Relaxed structures: ScFeAl2

Films of ScFeAl2 with (110) faces were cut to different thicknesses. Each has the bulk's composition, and bare surfaces. Indices refer to the conventional cell of the ordered crystal (P4/mmm). The in-plane lattice was held at the bulk's, and all atoms relaxed.

ScFeAl2 (P4/mmm), spin-polarized, relaxed in r2SCAN+rVV10:
{"group": "P4/mmm", "cell": {"a": 3.073, "c": 6.678}, "sites": [["Al", "2h", 0.5, 0.5, 0.2996], ["Fe", "1b", 0, 0, 0.5], ["Sc", "1a", 0, 0, 0]]}

The (110) surface of ScFeAl2 (P4/mmm), 4.1 Å film, spin-polarized, relaxed in r2SCAN:
8
Lattice="6.6959 0 0 0 4.3552 0 0 0 15.0727" pbc="T T F"
Sc 0 2.178 6.256
Fe 3.348 2.178 6.292
Al 1.997 0 6.623
Al 4.699 0 6.623
Al 1.997 2.178 8.45
Al 4.699 2.178 8.45
Sc 0 0 8.817
Fe 3.348 0 8.781

The (110) surface of ScFeAl2 (P4/mmm), 4.1 Å film, spin-polarized, relaxed in PBEsol:
8
Lattice="6.9534 0 0 0 4.1454 0 0 0 15.0727" pbc="T T F"
Sc 0 2.073 6.339
Al 2.07 0 6.523
Al 4.883 0 6.523
Fe 3.477 2.073 6.519
Al 2.07 2.073 8.55
Al 4.883 2.073 8.55
Fe 3.477 0 8.554
Sc 0 0 8.734

The (110) surface of ScFeAl2 (P4/mmm), 4.1 Å film, spin-polarized, relaxed in r2SCAN+rVV10:
8
Lattice="6.6774 0 0 0 4.3466 0 0 0 15.0727" pbc="T T F"
Sc 0 2.173 6.251
Fe 3.339 2.173 6.298
Al 1.989 0 6.621
Al 4.688 0 6.621
Al 1.989 2.173 8.452
Al 4.688 2.173 8.452
Sc 0 0 8.822
Fe 3.339 0 8.775

The (110) surface of ScFeAl2 (P4/mmm), 6.2 Å film, spin-polarized, relaxed in r2SCAN:
12
Lattice="6.6959 0 0 0 4.3552 0 0 0 17.1454" pbc="T T F"
Sc 0 2.178 6.131
Al 2.003 0 6.408
Al 4.693 0 6.408
Fe 3.348 2.178 6.756
Sc 0 0 8.573
Fe 3.348 0 8.573
Al 1.772 2.178 8.573
Al 4.924 2.178 8.573
Fe 3.348 2.178 10.389
Al 2.003 0 10.737
Al 4.693 0 10.737
Sc 0 2.178 11.014

The (110) surface of ScFeAl2 (P4/mmm), 6.2 Å film, spin-polarized, relaxed in PBEsol:
12
Lattice="6.9534 0 0 0 4.1454 0 0 0 17.1454" pbc="T T F"
Sc 0 2.073 6.225
Al 2.111 0 6.508
Al 4.843 0 6.508
Fe 3.477 2.073 6.606
Sc 0 0 8.573
Fe 3.477 0 8.573
Al 2.033 2.073 8.573
Al 4.92 2.073 8.573
Fe 3.477 2.073 10.54
Al 2.111 0 10.638
Al 4.843 0 10.638
Sc 0 2.073 10.92

The (110) surface of ScFeAl2 (P4/mmm), 6.2 Å film, spin-polarized, relaxed in r2SCAN+rVV10:
12
Lattice="6.6774 0 0 0 4.3466 0 0 0 17.1454" pbc="T T F"
Sc 0 2.173 6.121
Al 2.006 0 6.361
Al 4.672 0 6.361
Fe 3.339 2.173 6.765
Sc 0 0 8.573
Fe 3.339 0 8.573
Al 1.761 2.173 8.573
Al 4.917 2.173 8.573
Fe 3.339 2.173 10.38
Al 2.006 0 10.785
Al 4.672 0 10.785
Sc 0 2.173 11.024

The (110) surface of ScFeAl2 (P4/mmm), 8.3 Å film, spin-polarized, relaxed in r2SCAN:
16
Lattice="6.6959 0 0 0 4.3552 0 0 0 19.2181" pbc="T T F"
Sc 0 2.178 6.118
Fe 3.348 2.178 6.23
Al 2.028 0 6.475
Al 4.668 0 6.475
Al 1.965 2.178 8.32
Al 4.731 2.178 8.32
Sc 0 0 8.534
Fe 3.348 0 8.829
Fe 3.348 2.178 10.389
Sc 0 2.178 10.684
Al 1.965 0 10.898
Al 4.731 0 10.898
Al 2.028 2.178 12.743
Al 4.668 2.178 12.743
Fe 3.348 0 12.988
Sc 0 0 13.1

The (110) surface of ScFeAl2 (P4/mmm), 8.3 Å film, spin-polarized, relaxed in PBEsol:
16
Lattice="6.9534 0 0 0 4.1454 0 0 0 19.2181" pbc="T T F"
Sc 0 2.073 6.25
Al 2.137 0 6.499
Al 4.816 0 6.499
Fe 3.477 2.073 6.566
Sc 0 0 8.502
Fe 3.477 0 8.596
Al 2.109 2.073 8.584
Al 4.845 2.073 8.584
Al 2.109 0 10.634
Al 4.845 0 10.634
Fe 3.477 2.073 10.622
Sc 0 2.073 10.716
Fe 3.477 0 12.652
Al 2.137 2.073 12.719
Al 4.816 2.073 12.719
Sc 0 0 12.968

The (110) surface of ScFeAl2 (P4/mmm), 8.3 Å film, spin-polarized, relaxed in r2SCAN+rVV10:
16
Lattice="6.6774 0 0 0 4.3466 0 0 0 19.2181" pbc="T T F"
Sc 0 2.173 6.114
Fe 3.339 2.173 6.239
Al 2.02 0 6.475
Al 4.658 0 6.475
Al 1.957 2.173 8.323
Al 4.72 2.173 8.323
Sc 0 0 8.537
Fe 3.339 0 8.828
Fe 3.339 2.173 10.39
Sc 0 2.173 10.681
Al 1.957 0 10.895
Al 4.72 0 10.895
Al 2.02 2.173 12.743
Al 4.658 2.173 12.743
Fe 3.339 0 12.979
Sc 0 0 13.105
